Relaxed structures: ZrSnSe4

In a sheet of ZrSnSe4, one Sn atom in 6 was replaced by Ga, In or Sb. All runs used one cell of 36 atoms, in which the atoms and the in-plane lattice relaxed.

Ga substituting for Sn in a sheet of ZrSnSe4, 1 in 6, relaxed in PBEsol:
36
Lattice="11.116 6.656 0 -11.116 6.656 0 0 0 16.1941" pbc="T T F"
Se 0 10.943 6.353
Se 0 4.322 6.471
Se -3.672 4.429 6.546
Se 3.673 4.429 6.546
Se -5.618 7.765 6.523
Se -1.788 7.787 6.514
Se 1.789 7.787 6.514
Se 5.619 7.765 6.523
Se -3.732 10.953 6.452
Se 3.733 10.953 6.452
Se -1.782 1.077 6.597
Se 1.783 1.077 6.597
Ga 0 12.976 7.71
Zr -5.54 3.335 8.118
Zr -1.813 3.293 8.13
Zr 1.814 3.293 8.13
Zr 5.541 3.335 8.118
Sn -7.45 6.622 8.128
Sn 0 6.617 8.143
Sn 7.451 6.622 8.128
Sn -3.706 6.709 8.059
Sn 3.707 6.709 8.059
Zr -1.871 10.028 8.091
Zr 1.872 10.028 8.091
Se -1.639 12.247 9.552
Se 1.64 12.247 9.552
Se -5.546 5.537 9.683
Se -1.947 5.548 9.685
Se 1.948 5.548 9.685
Se 5.547 5.537 9.683
Se -7.41 8.857 9.696
Se 0 8.877 9.654
Se 7.411 8.857 9.696
Se -3.694 8.988 9.715
Se 3.695 8.988 9.715
Se 0 2.799 9.91

In substituting for Sn in a sheet of ZrSnSe4, 1 in 6, relaxed in PBEsol:
36
Lattice="11.2147 6.6194 0 -11.2147 6.6194 0 0 0 16.1941" pbc="T T F"
Se 0 10.873 6.428
Se 0 4.333 6.506
Se -3.724 4.358 6.517
Se 3.724 4.358 6.517
Se -9.325 7.719 6.507
Se -5.612 7.719 6.514
Se -1.876 7.725 6.522
Se 1.876 7.725 6.522
Se 5.612 7.719 6.514
Se 9.325 7.719 6.507
Se -3.753 10.965 6.479
Se 3.753 10.965 6.479
In 0 0 8.097
Zr -5.607 3.31 8.097
Zr -1.85 3.253 8.113
Zr 1.85 3.253 8.113
Zr 5.607 3.31 8.097
Sn -7.482 6.619 8.097
Sn -3.733 6.619 8.097
Sn 0 6.619 8.097
Sn 3.733 6.619 8.097
Sn 7.482 6.619 8.097
Zr -1.85 9.986 8.081
Zr 1.85 9.986 8.081
Se -3.753 2.273 9.715
Se 3.753 2.273 9.715
Se -9.325 5.52 9.687
Se -5.612 5.519 9.68
Se -1.876 5.513 9.672
Se 1.876 5.513 9.672
Se 5.612 5.519 9.68
Se 9.325 5.52 9.687
Se -3.724 8.88 9.677
Se 0 8.905 9.688
Se 3.724 8.88 9.677
Se 0 2.366 9.766

Sb substituting for Sn in a sheet of ZrSnSe4, 1 in 6, relaxed in PBEsol:
36
Lattice="11.1562 6.6944 0 -11.1562 6.6944 0 0 0 16.1941" pbc="T T F"
Se 0 4.462 6.427
Se -1.881 1.135 6.472
Se 1.881 1.135 6.472
Se -3.76 4.455 6.468
Se 3.76 4.455 6.468
Se -5.588 7.834 6.513
Se 5.588 7.834 6.513
Se -1.855 7.877 6.549
Se 1.855 7.877 6.549
Se -3.68 11.086 6.543
Se 3.68 11.086 6.543
Se 0 11.089 6.593
Zr -1.865 3.361 7.977
Zr 1.865 3.361 7.977
Sb 0 0 8.097
Zr -5.578 3.347 8.097
Zr 5.578 3.347 8.097
Sn -7.433 6.694 8.097
Sn -3.719 6.694 8.097
Sn 0 6.694 8.097
Sn 3.719 6.694 8.097
Sn 7.433 6.694 8.097
Zr -1.865 10.028 8.217
Zr 1.865 10.028 8.217
Se 0 2.3 9.601
Se -1.855 5.512 9.645
Se 1.855 5.512 9.645
Se -3.68 2.302 9.651
Se 3.68 2.302 9.651
Se -5.588 5.555 9.681
Se 5.588 5.555 9.681
Se -3.76 8.934 9.726
Se 3.76 8.934 9.726
Se -1.881 12.254 9.722
Se 1.881 12.254 9.722
Se 0 8.927 9.767
